Relaxed structures: Ru3CuAl8

Films of Ru3CuAl8 with (010) faces were cut to different thicknesses. Each has the bulk's composition, and bare surfaces. Indices refer to the conventional cell of the ordered crystal (Immm). On the tetragonal axes of the simpler crystal in which Cu and Ru aren't told apart, (010) is of the type {001}. The in-plane lattice was held at the bulk's, and all atoms relaxed.

Ru3CuAl8 (Immm), relaxed in PBEsol:
{"group": "Immm", "cell": {"a": 4.449, "b": 8.316, "c": 8.943}, "sites": [["Al", "4g", 0, 0.3426, 0], ["Al", "4h", 0, 0.3431, 0.5], ["Al", "8l", 0, 0.1605, 0.2478], ["Cu", "2c", 0, 0, 0.5], ["Ru", "2a", 0, 0, 0], ["Ru", "4j", 0, 0.5, 0.2552]]}

The (010) surface of Ru3CuAl8 (Immm), 4.2 Å film, relaxed in r2SCAN:
12
Lattice="8.9283 0 0 0 4.4423 0 0 0 15.6687" pbc="T T F"
Al 0 0 6.461
Al 4.464 0 6.547
Al 2.193 2.221 6.514
Al 6.735 2.221 6.514
Ru 2.239 0 7.834
Ru 6.689 0 7.834
Cu 0 2.221 7.834
Ru 4.464 2.221 7.834
Al 4.464 0 9.122
Al 0 0 9.208
Al 2.193 2.221 9.155
Al 6.735 2.221 9.155

The (010) surface of Ru3CuAl8 (Immm), 4.2 Å film, relaxed in PBEsol:
12
Lattice="8.9427 0 0 0 4.4491 0 0 0 15.6687" pbc="T T F"
Al 0 0 6.47
Al 4.471 0 6.542
Al 2.201 2.225 6.517
Al 6.742 2.225 6.517
Ru 2.255 0 7.834
Ru 6.688 0 7.834
Cu 0 2.225 7.834
Ru 4.471 2.225 7.834
Al 4.471 0 9.126
Al 0 0 9.198
Al 2.201 2.225 9.152
Al 6.742 2.225 9.152

The (010) surface of Ru3CuAl8 (Immm), 8.3 Å film, relaxed in r2SCAN:
24
Lattice="8.9283 0 0 0 4.4423 0 0 0 19.8267" pbc="T T F"
Al 0 0 6.532
Al 4.464 0 6.525
Al 2.125 2.221 6.556
Al 6.803 2.221 6.556
Ru 2.223 0 7.801
Ru 6.705 0 7.801
Ru 4.464 2.221 7.773
Cu 0 2.221 8.063
Al 4.464 0 9.114
Al 0 0 9.17
Al 2.268 2.221 9.171
Al 6.66 2.221 9.171
Al 2.196 0 10.656
Al 6.733 0 10.656
Al 0 2.221 10.713
Al 4.464 2.221 10.656
Cu 4.464 0 11.763
Ru 2.241 2.221 12.026
Ru 6.687 2.221 12.026
Ru 0 0 12.054
Al 2.339 0 13.271
Al 6.589 0 13.271
Al 0 2.221 13.301
Al 4.464 2.221 13.295

The (010) surface of Ru3CuAl8 (Immm), 8.3 Å film, relaxed in PBEsol:
24
Lattice="8.9427 0 0 0 4.4491 0 0 0 19.8267" pbc="T T F"
Al 0 0 6.546
Al 4.471 0 6.532
Al 2.137 2.225 6.567
Al 6.806 2.225 6.567
Ru 2.231 0 7.814
Ru 6.711 0 7.814
Ru 4.471 2.225 7.796
Cu 0 2.225 8.069
Al 4.471 0 9.119
Al 0 0 9.173
Al 2.273 2.225 9.176
Al 6.669 2.225 9.176
Al 2.198 0 10.651
Al 6.745 0 10.651
Al 0 2.225 10.708
Al 4.471 2.225 10.653
Cu 4.471 0 11.758
Ru 0 0 12.031
Ru 2.24 2.225 12.012
Ru 6.703 2.225 12.012
Al 2.334 0 13.26
Al 6.608 0 13.26
Al 0 2.225 13.295
Al 4.471 2.225 13.281

The (010) surface of Ru3CuAl8 (Immm), 12.5 Å film, relaxed in r2SCAN:
36
Lattice="8.9283 0 0 0 4.4423 0 0 0 23.9847" pbc="T T F"
Al 0 0 6.545
Al 4.464 0 6.496
Al 2.156 2.221 6.553
Al 6.773 2.221 6.553
Ru 4.464 2.221 7.745
Ru 2.227 0 7.77
Ru 6.702 0 7.77
Cu 0 2.221 8.055
Al 4.464 0 9.092
Al 0 0 9.178
Al 2.281 2.221 9.177
Al 6.647 2.221 9.177
Al 2.244 0 10.67
Al 6.684 0 10.67
Al 0 2.221 10.689
Al 4.464 2.221 10.686
Ru 0 0 11.992
Cu 4.464 0 11.992
Ru 2.202 2.221 11.992
Ru 6.726 2.221 11.992
Al 2.244 0 13.315
Al 6.684 0 13.315
Al 0 2.221 13.296
Al 4.464 2.221 13.298
Al 0 0 14.806
Al 2.281 2.221 14.808
Al 6.647 2.221 14.808
Al 4.464 0 14.893
Cu 0 2.221 15.93
Ru 2.227 0 16.215
Ru 6.702 0 16.215
Ru 4.464 2.221 16.24
Al 0 0 17.44
Al 2.156 2.221 17.432
Al 6.773 2.221 17.432
Al 4.464 0 17.489

The (010) surface of Ru3CuAl8 (Immm), 12.5 Å film, relaxed in PBEsol:
36
Lattice="8.9427 0 0 0 4.4491 0 0 0 23.9847" pbc="T T F"
Al 4.471 0 6.516
Al 0 0 6.565
Al 2.163 2.225 6.573
Al 6.78 2.225 6.573
Ru 2.233 0 7.797
Ru 6.71 0 7.797
Ru 4.471 2.225 7.776
Cu 0 2.225 8.074
Al 4.471 0 9.109
Al 0 0 9.19
Al 2.287 2.225 9.191
Al 6.656 2.225 9.191
Al 2.245 0 10.675
Al 6.697 0 10.675
Al 0 2.225 10.694
Al 4.471 2.225 10.694
Ru 0 0 11.992
Cu 4.471 0 11.992
Ru 2.2 2.225 11.992
Ru 6.743 2.225 11.992
Al 2.245 0 13.309
Al 6.697 0 13.309
Al 0 2.225 13.291
Al 4.471 2.225 13.291
Al 0 0 14.795
Al 2.287 2.225 14.793
Al 6.656 2.225 14.793
Al 4.471 0 14.875
Cu 0 2.225 15.911
Ru 2.233 0 16.188
Ru 6.71 0 16.188
Ru 4.471 2.225 16.209
Al 0 0 17.419
Al 2.163 2.225 17.412
Al 6.78 2.225 17.412
Al 4.471 0 17.469
